Computed properties of HfZr2Ti3Nb3Ga3 (Cmm2)

This crystal was modelled from HfTiNbSn (P4mm) by replacing Sn by Ga, then replacing 66.7% of the Hf by Zr in an ordered pattern.

How was it computed?
Our DFT code relaxed the cell in r2SCAN, with our DFT code's soft PAW datasets, plane waves to 500 eV, Gaussian smearing of 0.1 eV. A copy was also relaxed with the hybrid HSE06 (our DFT code) and PBEsol (our DFT code).

Computing times, on virtual CPUs of a shared AMD EPYC server
Method | k-points | One run
r2SCAN (our DFT code) | 7×5×7 | 2.8 min on 1 CPU
PBEsol (our DFT code) | 7×5×7 | 1.8 min on 1 CPU
LAK (VASP) | 7×5×7 | not given
HSE06 (our DFT code) | 7×5×7 | 1.9 min on 12 CPUs
PBEsol+DMFT (w2dynamics) | 8×6×8 | not given
One run is the wall time to compute the 12-atom cell from scratch, at fixed geometry with those k-points, plus any analysis of its bands, orbitals and charges, which differs between methods. DMFT's k-points and times are for primitive cells, which can have fewer atoms, and one run covers its bands and all the iterations of its loop.

HSE06 tends to make a metal's bands too wide and its moments too large, so a GGA is often nearer to measurement. The density of states is a broadened average over interpolated bands, and can be 20% or more from the value at the Fermi level itself.

Where are the atoms?
data_HfZr2Ti3Nb3Ga3
_symmetry_space_group_name_H-M 'Cmm2'
_symmetry_Int_Tables_number 35
_cell_length_a 4.774
_cell_length_b 14.316
_cell_length_c 6.339
_cell_angle_alpha 90
_cell_angle_beta 90
_cell_angle_gamma 90
loop_
_atom_site_label
_atom_site_fract_x
_atom_site_fract_y
_atom_site_fract_z
Ti1 0 0.3329 0.4866
Ti2 0 0 0.4866
Nb1 0 0.1661 0.2526
Nb2 0 0.5 0.2527
Ga1 0 0.1659 0.7135
Ga2 0 0.5 0.7129
Zr1 0 0.3341 0.9839
Hf1 0 0 0.9854

What does the calculation predict?
Property | Method and value
Formation energy (eV/atom) | r2SCAN gives −0.281, HSE06 gives −0.263, PBEsol gives −0.283
Volume per atom (Å³) | r2SCAN gives 18.05, HSE06 gives 18.12, PBEsol gives 17.50
Bulk modulus (GPa) | PBEsol gives 129
Density of states within 0.4 eV of E_F (states/eV per atom) | r2SCAN gives 1.03, HSE06 gives 0.83, PBEsol gives 1.04
Shear modulus (GPa) | PBEsol gives 43

It has no band gap in r2SCAN. It has none in HSE06 either. The machine-learned potential PET-OMAD-S disagrees on the shear modulus, giving 27 GPa. Dynamical mean-field theory (PBEsol+DMFT in w2dynamics; U = 3 eV and J = 0.48 eV on Nb d; U = 3.7 eV and J = 0.57 eV on Ti d) describes the paramagnet at 600 K. Such results depend on U and J. The paramagnet is a Fermi liquid. It has a mass enhancement of 1.1 and no large unscreened d moment.

What is known of its stability?
At 0 K, r2SCAN finds no imaginary vibration at the zone centre.